Computed properties of Mg2Au3Zn (R-3m)

This crystal was modelled from Mg2Cu3Zn (R-3m; itself made from MgCu2 by substitution) by replacing Cu by Au.

Method
We optimised the atoms and lattice with plane-wave PBE in Quantum ESPRESSO, keeping the symmetry. For comparison we relaxed it with the machine-learned potential MACE-MPA-0.

Computing times, on virtual CPUs of a shared server
Method | k-points | One run
PBE (Quantum ESPRESSO) | 9×9×9 | 59 s on 8 CPUs
r2SCAN (VASP) | 9×9×9 | not given
MACE-MPA-0 | n/a | under 1 s on 1 CPU
One run is the wall time to compute the 6-atom cell from scratch, at fixed geometry with those k-points, plus any analysis of its bands, orbitals and charges, which differs between methods.

A machine-learned potential finds that this structure, once disturbed, distorts and gains at least 24 meV per atom. The density of states is a broadened average over interpolated bands, and can be 20% or more from the value at the Fermi level itself.

Structure
data_Mg2Au3Zn
_symmetry_space_group_name_H-M 'R-3m'
_symmetry_Int_Tables_number 166
_cell_length_a 5.595
_cell_length_b 5.595
_cell_length_c 12.337
_cell_angle_alpha 90
_cell_angle_beta 90
_cell_angle_gamma 120
loop_
_atom_site_label
_atom_site_fract_x
_atom_site_fract_y
_atom_site_fract_z
Mg1 0 0 0.3732
Au1 0 0.5 0.5
Zn1 0 0 0

Properties
Property | PBE | MACE-MPA-0
Formation energy (eV/atom) | −0.378 | −0.357
Volume per atom (Å³) | 18.58 | 18.75
Bulk modulus (GPa) | n/a | 87
Density of states at E_F (states/eV per atom) | 0.35 | n/a
Highest phonon at Γ (cm⁻¹) | n/a | 251

It has no band gap in PBE.

Stability
At 0 K, local-orbital PBE in the program SIESTA finds it unstable, with imaginary vibration at the zone centre (down to 53i cm⁻¹).